Relaxed structures: Hf5TiRh4

Films of Hf5TiRh4 were cut with (110) or (101) faces. Each has the bulk's composition, and bare surfaces. Indices refer to the conventional cell of the ordered crystal (P4/mmm). On the cubic axes of the simpler crystal in which Ti and Rh aren't told apart, (110) is of the type {110} and (101) is of the type {510}. The in-plane lattice was held at the bulk's, and all atoms relaxed.

The (110) surface of Hf5TiRh4 (P4/mmm), 9.2 Å film, relaxed in r2SCAN:
40
Lattice="16.2923 0 0 0 4.6503 0 0 0 19.9364" pbc="T T F"
Hf 0 2.325 6.441
Hf 3.141 2.325 6.434
Hf 13.151 2.325 6.434
Hf 6.226 2.325 6.473
Hf 10.066 2.325 6.473
Rh 1.577 0 6.716
Rh 4.712 0 6.687
Ti 8.146 0 6.728
Rh 11.58 0 6.687
Rh 14.715 0 6.716
Ti 8.146 2.325 8.49
Hf 0 0 8.8
Hf 3.206 0 8.803
Hf 6.418 0 8.815
Hf 9.874 0 8.815
Hf 13.087 0 8.803
Rh 1.574 2.325 8.789
Rh 4.7 2.325 8.763
Rh 11.592 2.325 8.763
Rh 14.718 2.325 8.789
Rh 1.574 0 11.147
Rh 14.718 0 11.147
Hf 0 2.325 11.137
Hf 3.206 2.325 11.133
Hf 6.418 2.325 11.121
Hf 9.874 2.325 11.121
Hf 13.087 2.325 11.133
Rh 4.7 0 11.174
Rh 11.592 0 11.174
Ti 8.146 0 11.446
Rh 1.577 2.325 13.22
Rh 4.712 2.325 13.25
Ti 8.146 2.325 13.208
Rh 11.58 2.325 13.25
Rh 14.715 2.325 13.22
Hf 0 0 13.495
Hf 3.141 0 13.502
Hf 6.226 0 13.463
Hf 10.066 0 13.463
Hf 13.151 0 13.502

The (110) surface of Hf5TiRh4 (P4/mmm), 9.2 Å film, relaxed in PBEsol:
40
Lattice="16.1212 0 0 0 4.6241 0 0 0 19.9364" pbc="T T F"
Hf 0 2.312 6.464
Hf 3.111 2.312 6.454
Hf 6.178 2.312 6.496
Hf 9.943 2.312 6.496
Hf 13.01 2.312 6.454
Rh 1.566 0 6.724
Rh 4.676 0 6.695
Rh 11.445 0 6.695
Rh 14.555 0 6.724
Ti 8.061 0 6.759
Ti 8.061 2.312 8.518
Hf 0 0 8.812
Hf 3.177 0 8.815
Hf 6.35 0 8.834
Hf 9.771 0 8.834
Hf 12.944 0 8.815
Rh 1.566 2.312 8.789
Rh 4.667 2.312 8.757
Rh 11.455 2.312 8.757
Rh 14.555 2.312 8.789
Rh 1.566 0 11.147
Rh 14.555 0 11.147
Hf 0 2.312 11.124
Hf 3.177 2.312 11.121
Hf 6.35 2.312 11.102
Hf 9.771 2.312 11.102
Hf 12.944 2.312 11.121
Rh 4.667 0 11.179
Rh 11.455 0 11.179
Ti 8.061 0 11.418
Rh 1.566 2.312 13.213
Rh 4.676 2.312 13.242
Ti 8.061 2.312 13.177
Rh 11.445 2.312 13.242
Rh 14.555 2.312 13.213
Hf 6.178 0 13.44
Hf 9.943 0 13.44
Hf 0 0 13.472
Hf 3.111 0 13.482
Hf 13.01 0 13.482

The (101) surface of Hf5TiRh4 (P4/mmm), 9.6 Å film, relaxed in r2SCAN:
30
Lattice="16.6209 0 0 0 3.2883 0 0 0 21.9923" pbc="T T F"
Rh 1.092 1.644 6.646
Hf 9.75 0 6.669
Hf 12.726 0 7.244
Rh 4.345 1.644 7.42
Hf 15.945 0 7.653
Ti 7.706 1.644 7.815
Hf 2.446 0 8.255
Rh 11.023 1.644 8.514
Rh 14.042 1.644 8.918
Hf 5.537 0 9.075
Rh 0.466 1.644 9.58
Hf 9.084 0 9.767
Rh 3.555 1.644 10.286
Hf 12.266 0 10.453
Hf 15.307 0 10.996
Ti 6.997 1.644 10.996
Hf 1.728 0 11.539
Rh 10.438 1.644 11.706
Hf 4.909 0 12.225
Rh 13.528 1.644 12.413
Hf 8.456 0 12.918
Rh 16.572 1.644 13.075
Rh 2.971 1.644 13.478
Hf 11.547 0 13.738
Ti 6.287 1.644 14.177
Hf 14.669 0 14.34
Rh 9.648 1.644 14.573
Hf 1.267 0 14.748
Hf 4.244 0 15.324
Rh 12.902 1.644 15.346

The (101) surface of Hf5TiRh4 (P4/mmm), 9.6 Å film, relaxed in PBEsol:
30
Lattice="16.4494 0 0 0 3.2697 0 0 0 21.9923" pbc="T T F"
Hf 9.738 0 6.698
Rh 1.092 1.635 6.74
Hf 12.654 0 7.24
Rh 4.364 1.635 7.455
Hf 15.768 0 7.719
Ti 7.608 1.635 7.715
Hf 2.454 0 8.308
Rh 10.883 1.635 8.544
Rh 13.901 1.635 9.028
Hf 5.536 0 9.1
Rh 0.512 1.635 9.641
Hf 8.943 0 9.728
Rh 3.589 1.635 10.324
Hf 12.093 0 10.432
Hf 15.149 0 10.996
Ti 6.925 1.635 10.996
Hf 1.756 0 11.561
Rh 10.26 1.635 11.668
Hf 4.906 0 12.264
Rh 13.337 1.635 12.351
Hf 8.313 0 12.892
Rh 16.397 1.635 12.964
Rh 2.966 1.635 13.448
Hf 11.395 0 13.684
Hf 14.531 0 14.273
Ti 6.241 1.635 14.278
Rh 9.485 1.635 14.537
Hf 1.195 0 14.753
Hf 4.111 0 15.294
Rh 12.757 1.635 15.253
